Relaxed structures: HPbOBr

One point defect at a time was put into HPbOBr: Pb-on-Br antisite; Pb vacancy. The perfect cell has 32 atoms. Its lattice was held, and the atoms relaxed.

A neutral Pb-on-Br antisite in HPbOBr (Pnma), 32-atom cell, spin-polarized, relaxed in r2SCAN (VASP):
32
Lattice="0 -8.2094 0 7.4335 -4.1047 0 0 4.1047 10.0796" pbc="T T T"
O 0.909 -5.131 0.44
O 0.925 -1.026 0.429
Pb 5.995 -9.236 0.871
Pb 6.002 -5.131 0.86
H 1.509 -5.131 1.202
H 1.515 -1.026 1.199
Br 3.349 -7.193 1.82
Br 3.349 -3.068 1.82
Br 7.019 -7.177 3.229
Br 7.019 -3.085 3.229
H 5.152 -5.131 3.847
H 5.25 -9.236 3.864
Pb 2.291 -1.026 4.096
Pb 2.228 -5.131 4.171
O 4.58 -5.131 4.631
O 4.628 -1.026 4.61
O 2.79 -7.236 5.391
O 2.79 -3.025 5.391
Pb 5.12 -7.173 5.865
Pb 5.12 -3.089 5.865
H 2.212 -2.937 6.167
H 2.212 0.885 6.167
Pb 0.327 -5.131 6.851
Br 0.424 -1.026 6.871
Br 4.137 -5.131 8.262
Br 4.128 -1.026 8.263
H 5.953 -7.155 8.939
H 5.953 -3.107 8.939
Pb 1.486 -3.069 9.279
Pb 1.486 1.016 9.279
O 6.539 -7.18 9.713
O 6.539 -3.082 9.713

A neutral Pb-on-Br antisite in HPbOBr (Pnma), 32-atom cell, spin-polarized, relaxed in PBEsol (VASP):
32
Lattice="0 -8.1026 0 7.294 -4.0513 0 0 4.0513 10.0039" pbc="T T T"
O 0.927 -5.064 0.422
O 0.937 -1.013 0.457
Pb 5.875 -9.115 0.87
Pb 5.872 -5.064 0.877
H 1.554 -5.064 1.181
H 1.557 -1.013 1.22
Br 3.303 -7.097 1.794
Br 3.303 -3.031 1.794
Br 6.887 -7.077 3.217
Br 6.887 -3.052 3.217
H 5.215 -9.115 3.826
H 5.092 -5.064 3.828
Pb 2.231 -1.013 4.016
Pb 2.141 -5.064 4.126
O 4.495 -5.064 4.61
O 4.556 -1.013 4.555
O 2.701 -7.154 5.355
O 2.701 -2.974 5.355
Pb 5.027 -7.09 5.836
Pb 5.027 -3.038 5.836
H 2.105 -2.824 6.127
H 2.105 0.798 6.127
Pb 0.32 -5.064 6.79
Br 0.414 -1.013 6.809
Br 4.065 -5.064 8.22
Br 4.038 -1.013 8.204
H 5.792 -7.074 8.863
H 5.792 -3.055 8.863
Pb 1.488 -3.05 9.2
Pb 1.488 1.024 9.2
O 6.403 -7.096 9.633
O 6.403 -3.032 9.633

A neutral Pb vacancy in HPbOBr (Pnma), 32-atom cell, relaxed in r2SCAN (VASP):
31
Lattice="0 -8.2094 0 7.4335 -4.1047 0 0 4.1047 10.0796" pbc="T T T"
H 1.666 -4.944 0.209
H 1.666 -1.213 0.209
O 0.986 -5.623 0.364
O 0.986 -0.534 0.364
Pb 6.11 -9.14 0.971
Pb 6.11 -5.227 0.971
Br 3.411 -3.079 1.837
Br 3.638 -7.183 1.986
Br 7.164 -7.183 3.293
Br 7.064 -3.079 3.543
Pb 2.382 -5.141 3.925
Pb 2.382 -1.016 3.925
H 5.359 -9.085 4.134
H 5.359 -5.282 4.134
O 4.649 -5.207 4.795
O 4.649 -0.95 4.795
O 2.824 -3.079 5.284
O 2.662 -7.183 5.452
H 2.162 -3.079 5.992
Pb 5.041 -3.079 5.987
Pb 4.825 -7.183 6.183
H 2.005 1.026 6.167
Br 0.419 -4.957 7.009
Br 0.419 -1.2 7.009
Br 3.909 -4.963 8.447
Br 3.909 -1.194 8.447
H 5.628 -7.183 9.007
Pb 1.025 -3.079 8.965
H 6.116 -3.079 9.079
O 6.353 -7.183 9.652
O 6.591 -3.079 9.923

A neutral Pb vacancy in HPbOBr (Pnma), 32-atom cell, relaxed in PBEsol (VASP):
31
Lattice="0 -8.1026 0 7.294 -4.0513 0 0 4.0513 10.0039" pbc="T T T"
H 1.695 -4.838 0.323
H 1.695 -1.238 0.323
O 0.99 -5.524 0.388
O 0.99 -0.553 0.388
Pb 6.027 -9.045 0.955
Pb 6.027 -5.134 0.955
Br 3.335 -3.038 1.764
Br 3.592 -7.09 1.973
Br 7.058 -7.09 3.229
Br 6.926 -3.038 3.488
Pb 2.332 -5.083 3.904
Pb 2.332 -0.994 3.904
H 5.324 -8.839 4.121
H 5.324 -5.341 4.121
O 4.609 -5.195 4.784
O 4.609 -0.882 4.784
O 2.809 -3.038 5.22
O 2.562 -7.09 5.427
H 2.132 -3.038 5.934
Pb 5.044 -3.038 5.917
H 1.863 1.013 6.118
Pb 4.701 -7.09 6.23
Br 0.367 -4.882 6.868
Br 0.367 -1.195 6.868
Br 3.758 -4.857 8.379
Br 3.758 -1.22 8.379
H 5.597 -7.09 8.866
Pb 1.166 -3.038 8.887
H 5.633 -3.038 9.094
O 6.299 -7.09 9.552
O 6.345 -3.038 9.774
